Relaxed structures: AgAlO2

Shear strain was applied to AgAlO2 between [11-20] and [1-100]. The strain is the decrease of the right angle between them, in hundredths of a radian. Only the atoms relaxed in the strained cells.

AgAlO2 (P63/mmc), relaxed in WC (SIESTA):
{"group": "P6_3/mmc", "cell": {"a": 2.891, "c": 12.264}, "sites": [["Ag", "2c", "1/3", "2/3", 0.25], ["Al", "2a", 0, 0, 0], ["O", "4f", "1/3", "2/3", 0.0784]]}

AgAlO2 (P63/mmc), +1.2% shear strain between [11-20] and [1-100], relaxed in HSE06 (VASP):
{"group": "P2_1/m", "cell": {"a": 2.874, "b": 12.218, "c": 2.889, "beta": 119.48}, "sites": [["Ag", "2e", 0.3334, 0.75, 0.668], ["Al", "2a", 0, 0, 0], ["O", "4f", 0.3334, 0.578, 0.6671]]}

AgAlO2 (P63/mmc), +1.2% shear strain between [11-20] and [1-100], relaxed in PBEsol (GPAW):
{"group": "P2_1/m", "cell": {"a": 2.874, "b": 12.209, "c": 2.889, "beta": 119.48}, "sites": [["Ag", "2e", 0.3334, 0.75, 0.6678], ["Al", "2a", 0, 0, 0], ["O", "4f", 0.3334, 0.5788, 0.6666]]}

AgAlO2 (P63/mmc), +1.2% shear strain between [11-20] and [1-100], relaxed in r2SCAN (VASP):
{"group": "P2_1/m", "cell": {"a": 2.864, "b": 12.253, "c": 2.879, "beta": 119.48}, "sites": [["Ag", "2e", 0.3335, 0.75, 0.6679], ["Al", "2a", 0, 0, 0], ["O", "4f", 0.3334, 0.5778, 0.6669]]}

AgAlO2 (P63/mmc), +1.2% shear strain between [11-20] and [1-100], relaxed in WC (SIESTA):
{"group": "P2_1/m", "cell": {"a": 2.876, "b": 12.264, "c": 2.892, "beta": 119.48}, "sites": [["Ag", "2e", 0.3335, 0.75, 0.6685], ["Al", "2a", 0, 0, 0], ["O", "4f", 0.3334, 0.5784, 0.6664]]}

AgAlO2 (P63/mmc), +2.4% shear strain between [11-20] and [1-100], relaxed in HSE06 (VASP):
{"group": "P2_1/m", "cell": {"a": 2.859, "b": 12.218, "c": 2.889, "beta": 118.97}, "sites": [["Ag", "2e", 0.3335, 0.75, 0.6692], ["Al", "2a", 0, 0, 0], ["O", "4f", 0.3336, 0.578, 0.6676]]}

AgAlO2 (P63/mmc), +2.4% shear strain between [11-20] and [1-100], relaxed in PBEsol (GPAW):
{"group": "P2_1/m", "cell": {"a": 2.859, "b": 12.209, "c": 2.89, "beta": 118.97}, "sites": [["Ag", "2e", 0.3335, 0.75, 0.6687], ["Al", "2a", 0, 0, 0], ["O", "4f", 0.3335, 0.5788, 0.6666]]}

AgAlO2 (P63/mmc), +2.4% shear strain between [11-20] and [1-100], relaxed in r2SCAN (VASP):
{"group": "P2_1/m", "cell": {"a": 2.85, "b": 12.253, "c": 2.88, "beta": 118.97}, "sites": [["Ag", "2e", 0.3335, 0.75, 0.6689], ["Al", "2a", 0, 0, 0], ["O", "4f", 0.3336, 0.5778, 0.6672]]}

AgAlO2 (P63/mmc), +2.4% shear strain between [11-20] and [1-100], relaxed in WC (SIESTA):
{"group": "P2_1/m", "cell": {"a": 2.862, "b": 12.264, "c": 2.892, "beta": 118.97}, "sites": [["Ag", "2e", 0.3336, 0.75, 0.6704], ["Al", "2a", 0, 0, 0], ["O", "4f", 0.3336, 0.5784, 0.6662]]}

AgAlO2 (P63/mmc), +3.6% shear strain between [11-20] and [1-100], relaxed in HSE06 (VASP):
{"group": "P2_1/m", "cell": {"a": 2.844, "b": 12.218, "c": 2.889, "beta": 118.44}, "sites": [["Ag", "2e", 0.3338, 0.75, 0.6706], ["Al", "2a", 0, 0, 0], ["O", "4f", 0.3339, 0.578, 0.6682]]}

AgAlO2 (P63/mmc), +3.6% shear strain between [11-20] and [1-100], relaxed in PBEsol (GPAW):
{"group": "P2_1/m", "cell": {"a": 2.844, "b": 12.209, "c": 2.89, "beta": 118.44}, "sites": [["Ag", "2e", 0.3337, 0.75, 0.6698], ["Al", "2a", 0, 0, 0], ["O", "4f", 0.3338, 0.5788, 0.6666]]}

AgAlO2 (P63/mmc), +3.6% shear strain between [11-20] and [1-100], relaxed in r2SCAN (VASP):
{"group": "P2_1/m", "cell": {"a": 2.835, "b": 12.253, "c": 2.88, "beta": 118.44}, "sites": [["Ag", "2e", 0.3337, 0.75, 0.6701], ["Al", "2a", 0, 0, 0], ["O", "4f", 0.3338, 0.5778, 0.6675]]}

AgAlO2 (P63/mmc), +3.6% shear strain between [11-20] and [1-100], relaxed in WC (SIESTA):
{"group": "P2_1/m", "cell": {"a": 2.847, "b": 12.264, "c": 2.892, "beta": 118.44}, "sites": [["Ag", "2e", 0.3333, 0.75, 0.6707], ["Al", "2a", 0, 0, 0], ["O", "4f", 0.3338, 0.5784, 0.6661]]}
